Relaxed structures: GaAl2N3

The outermost plane of Al on both faces of a (010) film of GaAl2N3 was replaced by Sc, Y or In. The film has 18 atoms in its cell. They relaxed, at the in-plane lattice that an earlier step gave it.

A (010) film of GaAl2N3, about 14 Å thick ({110} on the underlying cubic axes), relaxed in PBEsol (VASP):
18
Lattice="3.127 0 0 0 4.4152 0 0 0 25.5664" pbc="T T F"
N 1.563 1.036 6.497
Al 0 0.194 6.725
Ga 1.563 2.195 8.05
N 0 3.333 8.086
N 1.563 1.058 9.692
Al 0 4.398 9.679
Al 1.563 2.184 11.209
N 0 3.259 11.187
N 1.563 1.134 12.783
Ga 0 4.392 12.783
Al 1.563 2.184 14.357
N 0 3.259 14.38
N 1.563 1.058 15.875
Al 0 4.398 15.887
Ga 1.563 2.195 17.516
N 0 3.333 17.481
Al 0 0.194 18.842
N 1.563 1.036 19.069

A (010) film of GaAl2N3, about 14 Å thick ({110} on the underlying cubic axes), with Sc for the outermost Al, relaxed in PBEsol (VASP):
18
Lattice="3.127 0 0 0 4.4152 0 0 0 25.5897" pbc="T T F"
N 1.563 1.169 6.433
Sc 0 4.363 6.352
Ga 1.563 2.19 8.093
N 0 3.348 8.133
N 1.563 1.072 9.703
Al 0 4.415 9.683
Al 1.563 2.21 11.223
N 0 3.284 11.201
N 1.563 1.157 12.795
Ga 0 4.415 12.795
Al 1.563 2.21 14.367
N 0 3.284 14.389
N 1.563 1.072 15.886
Al 0 4.415 15.907
Ga 1.563 2.19 17.497
N 0 3.348 17.457
N 1.563 1.169 19.157
Sc 0 4.363 19.238

A (010) film of GaAl2N3, about 14 Å thick ({110} on the underlying cubic axes), with Y for the outermost Al, relaxed in PBEsol (VASP):
18
Lattice="3.127 0 0 0 4.4152 0 0 0 25.5897" pbc="T T F"
Y 0 4.261 6.177
N 1.563 1.291 6.34
Ga 1.563 2.178 8.087
N 0 3.344 8.152
N 1.563 1.069 9.699
Al 0 4.412 9.684
Al 1.563 2.211 11.221
N 0 3.284 11.204
N 1.563 1.157 12.795
Ga 0 4.415 12.795
Al 1.563 2.211 14.368
N 0 3.284 14.386
N 1.563 1.069 15.891
Al 0 4.412 15.905
N 0 3.344 17.438
Ga 1.563 2.178 17.503
N 1.563 1.291 19.25
Y 0 4.261 19.413

A (010) film of GaAl2N3, about 14 Å thick ({110} on the underlying cubic axes), with In for the outermost Al, relaxed in PBEsol (VASP):
18
Lattice="3.127 0 0 0 4.4152 0 0 0 25.5897" pbc="T T F"
N 1.563 1.415 6.272
In 0 0.077 6.412
Ga 1.563 2.152 8.078
N 0 3.272 8.166
N 1.563 1.019 9.699
Al 0 4.369 9.695
Al 1.563 2.156 11.22
N 0 3.228 11.203
N 1.563 1.103 12.795
Ga 0 4.361 12.795
Al 1.563 2.156 14.37
N 0 3.228 14.386
N 1.563 1.019 15.891
Al 0 4.369 15.895
N 0 3.272 17.424
Ga 1.563 2.152 17.512
In 0 0.077 19.178
N 1.563 1.415 19.318
